Cubic EuMn4P12 from first principles

The starting structure is that of CeOs4P12 (Im-3), with Ce replaced by Eu, and Os replaced by Mn.

Method
VASP relaxed the atoms and the lattice in PBE+U, with PBE PAW potentials (P, Mn_pv, Eu), a 520 eV cutoff, Gaussian smearing of 0.1 eV, U = 6 eV on Eu f and 5×5×5 k-points along the computed cell's own vectors. The spins are collinear and spin–orbit coupling is left out, so no moment has an orbital part. An atom's moment is the part within a sphere round it, so the atoms' moments needn't add up to the cell's. In a test, such moments on V to Ni lay typically 0.2 to 0.4 μB from measured ordered moments. In a test, a search of spin orders like the one below ended with antiparallel spins for three in four known antiferromagnets, and with parallel ones for seven in eight ferromagnets.

Computing times, on virtual CPUs of a shared Intel Xeon server
Method | k-points | Work | Runs | Total CPU time
PBE+U (VASP) | 5×5×5 | 1 cell of 17 atoms, relaxed | 4 | 7.1 h
A total includes any relaxation, mostly from another method's geometry, and further runs for band edges, spin states, other properties or references, whose cells and meshes can differ.

The PBE+U formation energy is against the pure elements, each relaxed by the same method, and has no fitted corrections. In a test on known compounds, such values lay typically 0.05 eV per atom from measured enthalpies, and over 0.18 in one case of ten. It doesn't show whether the crystal is stable against other compounds.

Structure
The crystal is cubic (Im-3). Its 17-atom cell in fractional coordinates:
a, b, c = 6.898, 6.898, 6.898 Å; α, β, γ = 109.47°, 109.47°, 109.47°
P 0.8538 0.6452 0.499
P 0.1462 0.3548 0.501
P 0.1462 0.6452 0.7914
P 0.8538 0.3548 0.2086
P 0.6452 0.499 0.8538
P 0.3548 0.501 0.1462
P 0.6452 0.7914 0.1462
P 0.3548 0.2086 0.8538
P 0.499 0.8538 0.6452
P 0.501 0.1462 0.3548
P 0.7914 0.1462 0.6452
P 0.2086 0.8538 0.3548
Mn 0.5 0.5 0.5
Mn 0.5 0 0
Mn 0 0.5 0
Mn 0 0 0.5
Eu 0 0 0

Spin moments in μB, in the same order of atoms:
PBE+U: 0.03 0.03 0.03 0.03 0.03 0.03 0.03 0.03 0.03 0.03 0.03 0.03 −1.54 −1.54 −1.54 −1.54 6.68

Results
Net spin moment of the 17-atom cell: PBE+U gives 1.21 μB
Formation energy: PBE+U gives −0.454 eV/atom
Volume: PBE+U gives 14.86 Å³ per atom

In PBE+U the state given has antiparallel spins that don't cancel, and no gap or one of under 0.1 eV. Its spins started with sizes of 4 μB on Mn and 7 μB on Eu. The crystal was first relaxed from a start with the spin of Eu opposed to those of the 3d metals, and two other patterns of signs were then tried at that geometry. The first state is the one given. The nearest other had parallel spins, with a net moment of 12.72 μB for this cell, and lay 42 meV per atom of Eu or Mn above it. An order that wasn't tried may lie lower. The relaxation kept the symmetry of the atoms and their starting spins. Any distortions of under 0.02 Å were then averaged out.